Crystal record: KBaBiI6 (P312)

KBaBiI6 was derived from KCaBiI6 (P312) by replacing Ca by Ba.

Structure relaxed by r2SCAN in our DFT code. Also run on that structure: the hybrid HSE06 (VASP). Relaxed separately: PBEsol (our DFT code) and r2SCAN+SOC (our DFT code).

Computing times, on virtual CPUs of a shared AMD EPYC server
Method | k-points | One run
r2SCAN (our DFT code) | 4×4×4 | 90 s on 1 CPU
PBEsol (our DFT code) | 4×4×4 | 53 s on 1 CPU
r2SCAN+SOC (our DFT code) | 4×4×4 | 2.3 min on 2 CPUs
HSE06 (VASP) | 2×2×2 | not given
DD-PBE0 (our DFT code) | 2×2×2 | 84 s on 1 CPU
One run is the wall time to compute the 9-atom cell from scratch, at fixed geometry with those k-points, plus any analysis of its bands, orbitals and charges, which differs between methods. One run of DD-PBE0 (our DFT code) leaves out the run for its permittivity.

The formation energy's elemental references include the I2 molecule.

{"space_group": "P312 (No. 149)", "abc_angstrom": [8.416, 8.416, 7.52], "angles": [90, 90, 120], "sites": [["K", "1a", 0, 0, 0], ["Ba", "1d", 0.3333, 0.6667, 0.5], ["I", "6l", 0.6596, 0.0314, 0.2573], ["Bi", "1f", 0.6667, 0.3333, 0.5]]}

K has 6 I at 3.57 Å; Ba has 6 I at 3.44 Å; Bi has 6 I at 3.10 Å.

Property | Method and value
Band gap (eV) | r2SCAN gives 3.25, HSE06 gives 3.75, PBEsol gives 2.87, r2SCAN+SOC gives 2.07
Formation energy (eV/atom) | r2SCAN gives −1.437, PBEsol gives −1.302, r2SCAN+SOC gives −1.393
Volume per atom (Å³) | r2SCAN gives 51.25, PBEsol gives 49.06, r2SCAN+SOC gives 51.39
Bulk modulus (GPa) | PBEsol gives 9
Mean electronic permittivity | r2SCAN gives 3.64, PBEsol gives 4.00
Shear modulus (GPa) | PBEsol gives 3
Debye temperature from elasticity (K) | PBEsol gives 71
Highest TO phonon at Γ (cm⁻¹) | r2SCAN gives 116, PBEsol gives 118

In r2SCAN the valence edge is mainly I p; the conduction edge is mainly Bi p and I p.

At 0 K, r2SCAN finds a vibration that is very soft or unstable.